Computed properties of CaZn2Si2 (P-3m1)

This crystal was built from CaAl2Si2 (P-3m1) by replacing Al by Zn.

How was it computed?
Structure relaxed by PBEsol in our DFT code. Relaxed separately: the machine-learned potential PET-OMAD-S.

Computing times, on virtual CPUs of a shared Intel Xeon (Granite Rapids) server
Method | k-points | One run
PBEsol (our DFT code) | 11×11×6 | 13 s on 1 CPU
r2SCAN (our DFT code) | 11×11×6 | 24 s on 1 CPU
PET-OMAD-S | n/a | under 1 s on 1 CPU
One run is the wall time to compute the 5-atom cell from scratch, at fixed geometry with those k-points, plus any analysis of its bands, orbitals and charges, which differs between methods.

A machine-learned potential finds that this structure, once disturbed, distorts and gains at least 142 meV per atom. The plasma energy is the unscreened one, from the bands' slopes on the Fermi surface, which was sampled on a fine grid of its own, and not on the k-mesh. It is not the plasmon's energy, which is shifted by transitions between bands. Among metals that have been measured, Drude fits to optical data mostly come within 10% of such values for simple and noble metals. They are up to about 40% lower for transition metals and their compounds, and lower still for strongly correlated ones. The mean over directions is a root mean square. The product ρλ of resistivity and mean free path follows from the Fermi surface alone, which was sampled on a fine grid of its own, and not on the k-mesh. It assumes one mean free path λ for all electrons, and gives neither ρ nor λ by itself. The smaller it is, the less resistivity a thin film's or wire's surfaces add. As a guide to real films it is rough: among metals that have been measured, fits to resistivity against thickness match it for some, and are larger for most, at times tenfold. The mean over directions is a harmonic one.

Where are the atoms?
data_CaZn2Si2
_symmetry_space_group_name_H-M 'P-3m1'
_symmetry_Int_Tables_number 164
_cell_length_a 4.17
_cell_length_b 4.17
_cell_length_c 6.519
_cell_angle_alpha 90
_cell_angle_beta 90
_cell_angle_gamma 120
loop_
_atom_site_label
_atom_site_fract_x
_atom_site_fract_y
_atom_site_fract_z
Zn1 0.6667 0.3333 0.3208
Si1 0.3333 0.6667 0.2891
Ca1 0 0 0

What does the calculation predict?
Method | Formation energy (eV/atom) | Volume per atom (Å³) | Drude plasma energy (mean over directions), in eV | Resistivity times mean free path, ρλ (mean over directions), in 10⁻¹⁶ Ω m²
PBEsol | −0.107 | 19.63 | 4.66 | 15.6
PET-OMAD-S | −0.101 | 19.74 | n/a | n/a

It has no band gap in PBEsol, and the states at the Fermi level are mainly Si p and Zn p.

What has been measured?
A sample of this composition has been made, with a cell that fits I4/mmm (Kranenberg et al., 2002).

What is known of its stability?
At 0 K, PBEsol finds it unstable, with imaginary vibration at the zone centre (down to 27i cm⁻¹), though local-orbital optB88-vdW in the program CP2K finds no imaginary vibration at the zone centre.